Relaxed structures: CdZnSe2

In CdZnSe2, a fraction x of the Se atoms was replaced by Te. Every composition used one cell of 8 atoms with 4 of these sites, and the atoms and the lattice relaxed.

Cd2Zn2TeSe3 (R3m), relaxed in PBEsol (VASP):
{"group": "R3m", "cell": {"a": 4.226, "c": 41.403}, "sites": [["Cd", "3a", 0, 0, 0.2472], ["Cd", "3a", 0, 0, 0.7517], ["Se", "3a", 0, 0, 0.062], ["Se", "3a", 0, 0, 0.5574], ["Se", "3a", 0, 0, 0.8153], ["Te", "3a", 0, 0, 0.3146], ["Zn", "3a", 0, 0, 0.0033], ["Zn", "3a", 0, 0, 0.4985]]}

Cd2Zn2Te3Se (R3m), relaxed in PBEsol (VASP):
{"group": "R3m", "cell": {"a": 4.37, "c": 42.84}, "sites": [["Cd", "3a", 0, 0, 0.2522], ["Cd", "3a", 0, 0, 0.7467], ["Se", "3a", 0, 0, 0.0603], ["Te", "3a", 0, 0, 0.3173], ["Te", "3a", 0, 0, 0.5595], ["Te", "3a", 0, 0, 0.8123], ["Zn", "3a", 0, 0, 0.0033], ["Zn", "3a", 0, 0, 0.4983]]}
